Relaxed structures: Gd3InO6

In Gd3InO6, one In atom in 4 (site 2 of 2) was replaced by Zr, Sn or Tl. All runs used one cell of 40 atoms, in which the atoms and the lattice relaxed.

Gd3InO6 (R-3), spin-polarized, relaxed in PBEsol:
{"group": "R-3", "cell": {"a": 9.613, "c": 11.114}, "sites": [["Gd", "18f", 0.0404, 0.2664, 0.2063], ["In", "3a", 0, 0, 0], ["In", "3b", 0, 0, 0.5], ["O", "18f", 0.0279, 0.2133, 0.4035], ["O", "18f", 0.0282, 0.1868, 0.8761]]}

Gd3InO6 (R-3), spin-polarized, relaxed in r2SCAN:
{"group": "R-3", "cell": {"a": 9.666, "c": 11.167}, "sites": [["Gd", "18f", 0.0404, 0.2665, 0.2062], ["In", "3a", 0, 0, 0], ["In", "3b", 0, 0, 0.5], ["O", "18f", 0.0276, 0.2118, 0.4033], ["O", "18f", 0.028, 0.1864, 0.8771]]}

Gd3InO6 (R-3), spin-polarized, relaxed in HISS:
{"group": "R-3", "cell": {"a": 9.632, "c": 11.144}, "sites": [["Gd", "18f", 0.0405, 0.2666, 0.2062], ["In", "3a", 0, 0, 0], ["In", "3b", 0, 0, 0.5], ["O", "18f", 0.0279, 0.1858, 0.8779], ["O", "18f", 0.0281, 0.2111, 0.4037]]}

Gd3InO6 (R-3), spin-polarized, relaxed in HSE06:
{"group": "R-3", "cell": {"a": 9.655, "c": 11.183}, "sites": [["Gd", "18f", 0.0404, 0.2664, 0.2064], ["In", "3a", 0, 0, 0], ["In", "3b", 0, 0, 0.5], ["O", "18f", 0.0279, 0.1861, 0.8771], ["O", "18f", 0.0281, 0.212, 0.4035]]}

Zr substituting for In (site 2 of 2) in Gd3InO6 (R-3), 1 in 4, spin-polarized, relaxed in PBEsol:
{"group": "R-3", "cell": {"a": 9.618, "c": 22.261}, "sites": [["Gd", "18f", 0.0388, 0.2656, 0.646], ["Gd", "18f", 0.0402, 0.2648, 0.1472], ["In", "3b", 0, 0, 0.5], ["In", "6c", 0, 0, 0.2512], ["O", "18f", 0.0268, 0.1862, 0.3137], ["O", "18f", 0.0283, 0.2155, 0.548], ["O", "18f", 0.0284, 0.2036, 0.0476], ["O", "18f", 0.0288, 0.1876, 0.8102], ["Zr", "3a", 0, 0, 0]]}

Zr substituting for In (site 2 of 2) in Gd3InO6 (R-3), 1 in 4, spin-polarized, relaxed in r2SCAN:
{"group": "R-3", "cell": {"a": 9.715, "c": 22.34}, "sites": [["Gd", "18f", 0.0393, 0.2689, 0.6464], ["Gd", "18f", 0.0401, 0.2623, 0.1486], ["In", "3b", 0, 0, 0.5], ["In", "6c", 0, 0, 0.2537], ["O", "18f", 0.0252, 0.2002, 0.0478], ["O", "18f", 0.0264, 0.1849, 0.316], ["O", "18f", 0.0299, 0.1874, 0.8069], ["O", "18f", 0.0312, 0.2325, 0.5486], ["Zr", "3a", 0, 0, 0]]}

Sn substituting for In (site 2 of 2) in Gd3InO6 (R-3), 1 in 4, spin-polarized, relaxed in PBEsol:
{"group": "R-3", "cell": {"a": 9.641, "c": 22.223}, "sites": [["Gd", "18f", 0.039, 0.2639, 0.6469], ["Gd", "18f", 0.0404, 0.2675, 0.1471], ["In", "3b", 0, 0, 0.5], ["In", "6c", 0, 0, 0.2492], ["O", "18f", 0.0278, 0.2129, 0.5482], ["O", "18f", 0.028, 0.1864, 0.8129], ["O", "18f", 0.0283, 0.1868, 0.3112], ["O", "18f", 0.0288, 0.2169, 0.0478], ["Sn", "3a", 0, 0, 0]]}

Sn substituting for In (site 2 of 2) in Gd3InO6 (R-3), 1 in 4, spin-polarized, relaxed in r2SCAN:
{"group": "R-3", "cell": {"a": 9.694, "c": 22.345}, "sites": [["Gd", "18f", 0.0394, 0.2639, 0.6472], ["Gd", "18f", 0.0406, 0.2681, 0.1473], ["In", "3b", 0, 0, 0.5], ["In", "6c", 0, 0, 0.249], ["O", "18f", 0.027, 0.2109, 0.5483], ["O", "18f", 0.0279, 0.1859, 0.8125], ["O", "18f", 0.0283, 0.1863, 0.3104], ["O", "18f", 0.0285, 0.2171, 0.0481], ["Sn", "3a", 0, 0, 0]]}

Tl substituting for In (site 2 of 2) in Gd3InO6 (R-3), 1 in 4, spin-polarized, relaxed in PBEsol:
{"group": "R-3", "cell": {"a": 9.646, "c": 22.256}, "sites": [["Gd", "18f", 0.0391, 0.2636, 0.6469], ["Gd", "18f", 0.0405, 0.268, 0.1474], ["In", "3b", 0, 0, 0.5], ["In", "6c", 0, 0, 0.249], ["O", "18f", 0.0276, 0.2123, 0.5482], ["O", "18f", 0.0279, 0.1862, 0.8131], ["O", "18f", 0.0286, 0.2222, 0.0485], ["O", "18f", 0.0288, 0.1868, 0.3109], ["Tl", "3a", 0, 0, 0]]}

Tl substituting for In (site 2 of 2) in Gd3InO6 (R-3), 1 in 4, spin-polarized, relaxed in r2SCAN:
{"group": "R-3", "cell": {"a": 9.7, "c": 22.361}, "sites": [["Gd", "18f", 0.0391, 0.2636, 0.647], ["Gd", "18f", 0.0405, 0.2681, 0.1475], ["In", "3b", 0, 0, 0.5], ["In", "6c", 0, 0, 0.249], ["O", "18f", 0.0273, 0.2108, 0.5483], ["O", "18f", 0.0278, 0.1858, 0.8126], ["O", "18f", 0.0284, 0.2208, 0.0486], ["O", "18f", 0.0287, 0.1864, 0.3104], ["Tl", "3a", 0, 0, 0]]}

Tl substituting for In (site 2 of 2) in Gd3InO6 (R-3), 1 in 4, spin-polarized, relaxed in HISS:
{"group": "R-3", "cell": {"a": 9.662, "c": 22.304}, "sites": [["Gd", "18f", 0.0393, 0.2641, 0.647], ["Gd", "18f", 0.0406, 0.2679, 0.1474], ["In", "3b", 0, 0, 0.5], ["In", "6c", 0, 0, 0.2491], ["O", "18f", 0.0276, 0.1853, 0.812], ["O", "18f", 0.0278, 0.2103, 0.5481], ["O", "18f", 0.0284, 0.1858, 0.3102], ["O", "18f", 0.0287, 0.2186, 0.0484], ["Tl", "3a", 0, 0, 0]]}

Tl substituting for In (site 2 of 2) in Gd3InO6 (R-3), 1 in 4, spin-polarized, relaxed in HSE06:
{"group": "R-3", "cell": {"a": 9.687, "c": 22.387}, "sites": [["Gd", "18f", 0.0392, 0.2638, 0.6469], ["Gd", "18f", 0.0405, 0.2678, 0.1473], ["In", "3b", 0, 0, 0.5], ["In", "6c", 0, 0, 0.2491], ["O", "18f", 0.0277, 0.2111, 0.5482], ["O", "18f", 0.0277, 0.1856, 0.8124], ["O", "18f", 0.0285, 0.1861, 0.3105], ["O", "18f", 0.0287, 0.22, 0.0485], ["Tl", "3a", 0, 0, 0]]}
